Relaxed structures: Cd2SSe

Films of Cd2SSe with (100) faces were cut to different thicknesses. Each has the bulk's composition, and bare surfaces. Indices refer to the conventional cell of the ordered crystal (Pmn21). On the cubic axes of the simpler crystal in which S and Se aren't told apart, (100) is of the type {110}. The in-plane lattice was held at the bulk's, and all atoms relaxed.

The (100) surface of Cd2SSe (Pmn21), 4.2 Å film, relaxed in r2SCAN (VASP):
8
Lattice="8.5092 0 0 0 6.0003 0 0 0 15.1066" pbc="T T F"
Se 7.45 4.276 6.192
S 3.188 4.272 6.404
Cd 1.085 3.238 7.239
Cd 5.297 3.215 7.186
Cd 3.212 0.215 7.921
Cd 7.425 0.237 7.868
S 5.321 1.272 8.703
Se 1.059 1.276 8.914

The (100) surface of Cd2SSe (Pmn21), 4.2 Å film, relaxed in PBEsol (GPAW):
8
Lattice="8.4167 0 0 0 5.9356 0 0 0 15.1066" pbc="T T F"
Se 7.367 4.234 6.198
S 3.156 4.228 6.401
Cd 1.074 3.201 7.238
Cd 5.238 3.176 7.193
Cd 3.178 0.208 7.914
Cd 7.343 0.233 7.869
S 5.261 1.26 8.705
Se 1.05 1.267 8.908

The (100) surface of Cd2SSe (Pmn21), 6.3 Å film, relaxed in r2SCAN (VASP):
12
Lattice="8.5092 0 0 0 6.0003 0 0 0 17.2131" pbc="T T F"
Se 7.41 4.504 6.263
S 3.229 4.45 6.41
Cd 5.29 3.17 6.896
Cd 1.096 3.287 6.859
Se 1.075 1.323 8.607
S 5.306 1.318 8.607
Cd 3.249 5.755 8.607
Cd 7.386 5.783 8.607
Cd 5.29 3.17 10.317
Cd 1.096 3.287 10.354
S 3.229 4.45 10.803
Se 7.41 4.504 10.95

The (100) surface of Cd2SSe (Pmn21), 6.3 Å film, relaxed in PBEsol (GPAW):
12
Lattice="8.4167 0 0 0 5.9356 0 0 0 17.2131" pbc="T T F"
Se 7.329 4.46 6.277
S 3.195 4.408 6.423
Cd 5.233 3.142 6.936
Cd 1.085 3.259 6.898
Se 1.062 1.297 8.607
S 5.248 1.292 8.607
Cd 3.215 5.682 8.607
Cd 7.304 5.709 8.607
Cd 5.233 3.142 10.277
Cd 1.085 3.259 10.315
S 3.195 4.408 10.79
Se 7.329 4.46 10.936

The (100) surface of Cd2SSe (Pmn21), 8.4 Å film, relaxed in r2SCAN (VASP):
16
Lattice="8.5092 0 0 0 6.0003 0 0 0 19.3196" pbc="T T F"
Se 7.408 4.47 6.187
S 3.23 4.437 6.373
Cd 5.295 3.229 7.031
Cd 1.091 3.344 6.977
Cd 3.247 5.851 8.445
Cd 7.387 5.917 8.38
Se 1.082 1.382 8.695
S 5.298 1.372 8.701
S 3.211 4.372 10.619
Se 7.427 4.382 10.625
Cd 1.122 2.917 10.94
Cd 5.262 2.851 10.875
Cd 3.214 0.229 12.289
Cd 7.418 0.344 12.342
S 5.279 1.437 12.947
Se 1.101 1.47 13.133

The (100) surface of Cd2SSe (Pmn21), 8.4 Å film, relaxed in PBEsol (GPAW):
16
Lattice="8.4167 0 0 0 5.9356 0 0 0 19.3196" pbc="T T F"
Se 7.326 4.424 6.216
S 3.197 4.394 6.401
Cd 1.08 3.317 7.022
Cd 5.237 3.2 7.08
Cd 7.305 5.847 8.396
Cd 3.212 5.782 8.461
Se 1.069 1.363 8.709
S 5.24 1.351 8.715
S 3.177 4.319 10.605
Se 7.348 4.331 10.611
Cd 5.205 2.814 10.858
Cd 1.112 2.88 10.924
Cd 3.18 0.233 12.24
Cd 7.337 0.349 12.298
S 5.22 1.426 12.919
Se 1.091 1.456 13.104
